In2GaAs2Sc3N8 (Pm)

This crystal was built from In2Ga3Al3N8 (Pm; itself made from InGa3N4 by substitution) by replacing Al by Sc, then replacing 66.7% of the Ga by As in an ordered pattern.

We optimised the atoms and lattice with plane-wave r2SCAN in VASP, keeping the symmetry. We then ran the hybrid HSE06 (VASP) on the result. For comparison we relaxed it with PBEsol (VASP).

Computing times, on virtual CPUs of a shared Intel Xeon server
Method | k-points | One run
r2SCAN (VASP) | 6×10×3 | 3.1 min on 8 CPUs
PBEsol (VASP) | 6×10×3 | 2.9 min on 6 CPUs
SCAN (VASP) | 6×10×3 | 6.2 min on 8 CPUs
HSE06 (VASP) | 3×5×2 | 11 min on 16 CPUs
One run is the wall time to compute the 16-atom cell from scratch, at fixed geometry with those k-points, plus any analysis of its bands, orbitals and charges, which differs between methods.

A machine-learned potential finds that this structure, once disturbed, distorts and gains at least 23 meV per atom. The density of states is a broadened average over interpolated bands, and can be 20% or more from the value at the Fermi level itself.

The crystal is monoclinic (Pm). Its primitive cell in extended XYZ format, in Å:
16
Lattice="6.3783 0 0.1305 0 3.4164 0 0.2182 0 10.6366" pbc="T T T"
N 0.815 1.708 0.633
N 1.448 1.708 6.123
N 0.543 0 3.637
N 6.476 0 8.284
N 4.037 0 0.903
N 4.297 0 5.813
N 3.236 1.708 3.298
N 3.719 1.708 8.747
Sc 1.132 1.708 2.785
Sc 0.22 0 5.567
Sc 4.372 0 7.928
As 1.236 1.708 7.97
As 4.253 0 2.793
Ga 3.362 1.708 5.334
In 6.336 0 10.648
In 2.924 1.708 0.092

Band gap (eV): r2SCAN gives 0.46, HSE06 gives 0.97, PBEsol gives 0.00
Formation energy (eV/atom): r2SCAN gives −0.549, PBEsol gives −0.502
Volume per atom (Å³): r2SCAN gives 14.48, PBEsol gives 14.05
Density of states within 0.4 eV of E_F (states/eV per atom): PBEsol gives 0.08

In r2SCAN the gap is indirect; the valence edge is mainly N p; the conduction edge is mainly In s, N p and N s. The machine-learned potential SevenNet-l3i5 has no result, as it relaxes the crystal to another structure.